Relaxed structures: RuAl

In RuAl, one Ru atom in 16 was replaced by Mo, Pb or Bi. All runs used one cell of 32 atoms, in which the atoms and the lattice relaxed.

Mo substituting for Ru in RuAl (Pm-3m), 1 in 16, relaxed in r2SCAN (doubtful: the result may have an error that comes from the set-up or the analysis):
{"group": "R3m", "cell": {"a": 8.466, "c": 20.759}, "sites": [["Al", "3a", 0, 0, 0.1372], ["Al", "3a", 0, 0, 0.3767], ["Al", "3a", 0, 0, 0.6245], ["Al", "3a", 0, 0, 0.8757], ["Al", "9b", 0.004, 0.502, 0.1241], ["Al", "9b", 0.0238, 0.5119, 0.3738], ["Al", "9b", 0.167, 0.334, 0.2071], ["Al", "9b", 0.1695, 0.3391, 0.9537], ["Mo", "3a", 0, 0, 0.0116], ["Ru", "3a", 0, 0, 0.2529], ["Ru", "3a", 0, 0, 0.4988], ["Ru", "3a", 0, 0, 0.7525], ["Ru", "9b", 0.0016, 0.5008, 0.498], ["Ru", "9b", 0.0039, 0.5019, 0.9992], ["Ru", "9b", 0.0228, 0.5114, 0.7441], ["Ru", "9b", 0.1684, 0.3369, 0.5836]]}

Mo substituting for Ru in RuAl (Pm-3m), 1 in 16, relaxed in PBEsol (doubtful: the result may have an error that comes from the set-up or the analysis):
{"group": "R3m", "cell": {"a": 8.445, "c": 20.706}, "sites": [["Al", "3a", 0, 0, 0.1361], ["Al", "3a", 0, 0, 0.3769], ["Al", "3a", 0, 0, 0.6246], ["Al", "3a", 0, 0, 0.8757], ["Al", "9b", 0.0044, 0.5022, 0.1241], ["Al", "9b", 0.0218, 0.5109, 0.3738], ["Al", "9b", 0.1669, 0.3339, 0.207], ["Al", "9b", 0.1692, 0.3383, 0.9541], ["Mo", "3a", 0, 0, 0.0106], ["Ru", "3a", 0, 0, 0.2527], ["Ru", "3a", 0, 0, 0.4991], ["Ru", "3a", 0, 0, 0.7524], ["Ru", "9b", 0.002, 0.501, 0.4981], ["Ru", "9b", 0.0039, 0.5019, 0.9991], ["Ru", "9b", 0.0209, 0.5105, 0.7445], ["Ru", "9b", 0.1683, 0.3366, 0.5835]]}

Mo substituting for Ru in RuAl (Pm-3m), 1 in 16, relaxed in r2SCAN+rVV10 (doubtful: the result may have an error that comes from the set-up or the analysis):
{"group": "R3m", "cell": {"a": 8.448, "c": 20.713}, "sites": [["Al", "3a", 0, 0, 0.1369], ["Al", "3a", 0, 0, 0.3767], ["Al", "3a", 0, 0, 0.6245], ["Al", "3a", 0, 0, 0.8755], ["Al", "9b", 0.004, 0.502, 0.1241], ["Al", "9b", 0.0233, 0.5117, 0.3738], ["Al", "9b", 0.167, 0.334, 0.2071], ["Al", "9b", 0.1696, 0.3392, 0.9538], ["Mo", "3a", 0, 0, 0.0112], ["Ru", "3a", 0, 0, 0.2528], ["Ru", "3a", 0, 0, 0.4988], ["Ru", "3a", 0, 0, 0.7524], ["Ru", "9b", 0.0016, 0.5008, 0.498], ["Ru", "9b", 0.0038, 0.5019, 0.9992], ["Ru", "9b", 0.0222, 0.5111, 0.7442], ["Ru", "9b", 0.1685, 0.337, 0.5836]]}

Mo substituting for Ru in RuAl (Pm-3m), 1 in 16, relaxed in HSE06 (doubtful: the result may have an error that comes from the set-up or the analysis):
{"group": "R3m", "cell": {"a": 8.442, "c": 20.732}, "sites": [["Al", "3a", 0, 0, 0.1252], ["Al", "3a", 0, 0, 0.3756], ["Al", "3a", 0, 0, 0.6238], ["Al", "3a", 0, 0, 0.8605], ["Al", "9b", 0.0002, 0.5001, 0.1253], ["Al", "9b", 0.0077, 0.5039, 0.3805], ["Al", "9b", 0.1675, 0.335, 0.209], ["Al", "9b", 0.1807, 0.3614, 0.9598], ["Mo", "3a", 0, 0, 0.9855], ["Ru", "3a", 0, 0, 0.2475], ["Ru", "3a", 0, 0, 0.5021], ["Ru", "3a", 0, 0, 0.7468], ["Ru", "9b", 0.0036, 0.5018, 0.75], ["Ru", "9b", 0.1667, 0.3334, 0.8355], ["Ru", "9b", 0.1689, 0.3378, 0.3332], ["Ru", "9b", 0.1822, 0.3643, 0.5909]]}

Mo substituting for Ru in RuAl (Pm-3m), 1 in 16, relaxed in HSE12s (doubtful: the result may have an error that comes from the set-up or the analysis):
{"group": "R3m", "cell": {"a": 8.416, "c": 20.667}, "sites": [["Al", "3a", 0, 0, 0.1395], ["Al", "3a", 0, 0, 0.3758], ["Al", "3a", 0, 0, 0.6241], ["Al", "3a", 0, 0, 0.8744], ["Al", "9b", 0.0013, 0.5007, 0.1245], ["Al", "9b", 0.0283, 0.5141, 0.3737], ["Al", "9b", 0.167, 0.334, 0.2081], ["Al", "9b", 0.171, 0.342, 0.9529], ["Mo", "3a", 0, 0, 0.0145], ["Ru", "3a", 0, 0, 0.2529], ["Ru", "3a", 0, 0, 0.4978], ["Ru", "3a", 0, 0, 0.7522], ["Ru", "9b", 0.0039, 0.502, 0.0001], ["Ru", "9b", 0.0308, 0.5154, 0.7424], ["Ru", "9b", 0.1667, 0.3335, 0.8313], ["Ru", "9b", 0.1686, 0.3372, 0.5834]]}

Pb substituting for Ru in RuAl (Pm-3m), 1 in 16, relaxed in r2SCAN:
{"group": "Fm-3m", "cell": {"a": 12.032}, "sites": [["Al", "32f", 0.1238, 0.1238, 0.3762], ["Al", "32f", 0.134, 0.134, 0.134], ["Pb", "4a", 0, 0, 0], ["Ru", "4b", 0, 0, 0.5], ["Ru", "8c", 0.25, 0.25, 0.25], ["Ru", "24d", 0, 0.25, 0.25], ["Ru", "24e", 0, 0, 0.2447]]}

Pb substituting for Ru in RuAl (Pm-3m), 1 in 16, relaxed in PBEsol:
{"group": "Fm-3m", "cell": {"a": 12.006}, "sites": [["Al", "32f", 0.1237, 0.1237, 0.3763], ["Al", "32f", 0.1337, 0.1337, 0.1337], ["Pb", "4a", 0, 0, 0], ["Ru", "4b", 0, 0, 0.5], ["Ru", "8c", 0.25, 0.25, 0.25], ["Ru", "24d", 0, 0.25, 0.25], ["Ru", "24e", 0, 0, 0.245]]}

Pb substituting for Ru in RuAl (Pm-3m), 1 in 16, relaxed in r2SCAN+rVV10:
{"group": "Fm-3m", "cell": {"a": 12.005}, "sites": [["Al", "32f", 0.1238, 0.1238, 0.3762], ["Al", "32f", 0.1339, 0.1339, 0.1339], ["Pb", "4a", 0, 0, 0], ["Ru", "4b", 0, 0, 0.5], ["Ru", "8c", 0.25, 0.25, 0.25], ["Ru", "24d", 0, 0.25, 0.25], ["Ru", "24e", 0, 0, 0.2447]]}

Pb substituting for Ru in RuAl (Pm-3m), 1 in 16, relaxed in HSE06:
{"group": "Fm-3m", "cell": {"a": 11.991}, "sites": [["Al", "32f", 0.1241, 0.1241, 0.3759], ["Al", "32f", 0.1348, 0.1348, 0.1348], ["Pb", "4a", 0, 0, 0], ["Ru", "4b", 0, 0, 0.5], ["Ru", "8c", 0.25, 0.25, 0.25], ["Ru", "24d", 0, 0.25, 0.25], ["Ru", "24e", 0, 0, 0.2431]]}

Pb substituting for Ru in RuAl (Pm-3m), 1 in 16, relaxed in HSE12s:
{"group": "Fm-3m", "cell": {"a": 11.955}, "sites": [["Al", "32f", 0.124, 0.124, 0.376], ["Al", "32f", 0.135, 0.135, 0.135], ["Pb", "4a", 0, 0, 0], ["Ru", "4b", 0, 0, 0.5], ["Ru", "8c", 0.25, 0.25, 0.25], ["Ru", "24d", 0, 0.25, 0.25], ["Ru", "24e", 0, 0, 0.2429]]}

Bi substituting for Ru in RuAl (Pm-3m), 1 in 16, relaxed in r2SCAN:
{"group": "Fm-3m", "cell": {"a": 12.048}, "sites": [["Al", "32f", 0.1239, 0.1239, 0.3761], ["Al", "32f", 0.1349, 0.1349, 0.1349], ["Bi", "4a", 0, 0, 0], ["Ru", "4b", 0, 0, 0.5], ["Ru", "8c", 0.25, 0.25, 0.25], ["Ru", "24d", 0, 0.25, 0.25], ["Ru", "24e", 0, 0, 0.2447]]}

Bi substituting for Ru in RuAl (Pm-3m), 1 in 16, relaxed in PBEsol:
{"group": "Fm-3m", "cell": {"a": 12.021}, "sites": [["Al", "32f", 0.1239, 0.1239, 0.3761], ["Al", "32f", 0.1344, 0.1344, 0.1344], ["Bi", "4a", 0, 0, 0], ["Ru", "4b", 0, 0, 0.5], ["Ru", "8c", 0.25, 0.25, 0.25], ["Ru", "24d", 0, 0.25, 0.25], ["Ru", "24e", 0, 0, 0.245]]}

Bi substituting for Ru in RuAl (Pm-3m), 1 in 16, relaxed in r2SCAN+rVV10:
{"group": "Fm-3m", "cell": {"a": 12.021}, "sites": [["Al", "32f", 0.1239, 0.1239, 0.3761], ["Al", "32f", 0.1348, 0.1348, 0.1348], ["Bi", "4a", 0, 0, 0], ["Ru", "4b", 0, 0, 0.5], ["Ru", "8c", 0.25, 0.25, 0.25], ["Ru", "24d", 0, 0.25, 0.25], ["Ru", "24e", 0, 0, 0.2446]]}

Bi substituting for Ru in RuAl (Pm-3m), 1 in 16, relaxed in HSE06:
{"group": "Fm-3m", "cell": {"a": 12.004}, "sites": [["Al", "32f", 0.1242, 0.1242, 0.3758], ["Al", "32f", 0.1356, 0.1356, 0.1356], ["Bi", "4a", 0, 0, 0], ["Ru", "4b", 0, 0, 0.5], ["Ru", "8c", 0.25, 0.25, 0.25], ["Ru", "24d", 0, 0.25, 0.25], ["Ru", "24e", 0, 0, 0.243]]}

Bi substituting for Ru in RuAl (Pm-3m), 1 in 16, relaxed in HSE12s:
{"group": "Fm-3m", "cell": {"a": 11.967}, "sites": [["Al", "32f", 0.1241, 0.1241, 0.3759], ["Al", "32f", 0.1358, 0.1358, 0.1358], ["Bi", "4a", 0, 0, 0], ["Ru", "4b", 0, 0, 0.5], ["Ru", "8c", 0.25, 0.25, 0.25], ["Ru", "24d", 0, 0.25, 0.25], ["Ru", "24e", 0, 0, 0.2427]]}
